Relaxed structures: Nb4ZnC2P

One point defect at a time was put into Nb4ZnC2P: P vacancy; Nb-on-Zn antisite. The perfect cell has 32 atoms. Its lattice was held, and the atoms relaxed.

Nb4ZnC2P (P-6m2), relaxed in PBEsol:
{"group": "P-6m2", "cell": {"a": 3.208, "c": 12.387}, "sites": [["C", "2i", "2/3", "1/3", 0.2609], ["Nb", "2g", 0, 0, 0.361], ["Nb", "2h", "1/3", "2/3", 0.1724], ["P", "1d", "1/3", "2/3", 0.5], ["Zn", "1a", 0, 0, 0]]}

A neutral P vacancy in Nb4ZnC2P (P-6m2), 32-atom cell, relaxed in r2SCAN:
{"group": "P-6m2", "cell": {"a": 6.476, "c": 12.442}, "sites": [["C", "2i", "2/3", "1/3", 0.265], ["C", "6n", 0.1662, 0.3325, 0.2626], ["Nb", "2g", 0, 0, 0.1737], ["Nb", "2h", "1/3", "2/3", 0.3625], ["Nb", "6n", 0.0002, 0.5001, 0.1729], ["Nb", "6n", 0.3362, 0.1681, 0.3602], ["P", "3k", 0.5011, 0.0022, 0.5], ["Zn", "1c", "1/3", "2/3", 0], ["Zn", "3j", 0.3225, 0.1613, 0]]}

A neutral P vacancy in Nb4ZnC2P (P-6m2), 32-atom cell, relaxed in PBEsol:
{"group": "P-6m2", "cell": {"a": 6.416, "c": 12.387}, "sites": [["C", "2i", "2/3", "1/3", 0.265], ["C", "6n", 0.1661, 0.3322, 0.2624], ["Nb", "2g", 0, 0, 0.1729], ["Nb", "2h", "1/3", "2/3", 0.3622], ["Nb", "6n", 0.0001, 0.5001, 0.1727], ["Nb", "6n", 0.3357, 0.1679, 0.3601], ["P", "3k", 0.5014, 0.0027, 0.5], ["Zn", "1c", "1/3", "2/3", 0], ["Zn", "3j", 0.327, 0.1635, 0]]}

A neutral Nb-on-Zn antisite in Nb4ZnC2P (P-6m2), 32-atom cell, relaxed in r2SCAN:
{"group": "P-6m2", "cell": {"a": 6.476, "c": 12.442}, "sites": [["C", "2g", 0, 0, 0.2644], ["C", "6n", 0.0018, 0.5009, 0.263], ["Nb", "1e", "2/3", "1/3", 0], ["Nb", "2h", "1/3", "2/3", 0.1729], ["Nb", "2i", "2/3", "1/3", 0.3629], ["Nb", "6n", 0.1673, 0.3346, 0.3625], ["Nb", "6n", 0.3365, 0.1682, 0.1743], ["P", "1d", "1/3", "2/3", 0.5], ["P", "3k", 0.3336, 0.1668, 0.5], ["Zn", "3j", 0.1612, 0.3223, 0]]}

A neutral Nb-on-Zn antisite in Nb4ZnC2P (P-6m2), 32-atom cell, relaxed in PBEsol:
{"group": "P-6m2", "cell": {"a": 6.416, "c": 12.387}, "sites": [["C", "2h", "1/3", "2/3", 0.2635], ["C", "6n", 0.3346, 0.1673, 0.2626], ["Nb", "1a", 0, 0, 0], ["Nb", "2g", 0, 0, 0.3622], ["Nb", "2i", "2/3", "1/3", 0.1728], ["Nb", "6n", 0.1652, 0.3304, 0.1735], ["Nb", "6n", 0.5005, 0.0009, 0.3619], ["P", "1f", "2/3", "1/3", 0.5], ["P", "3k", 0.1666, 0.3332, 0.5], ["Zn", "3j", 0.0079, 0.504, 0]]}
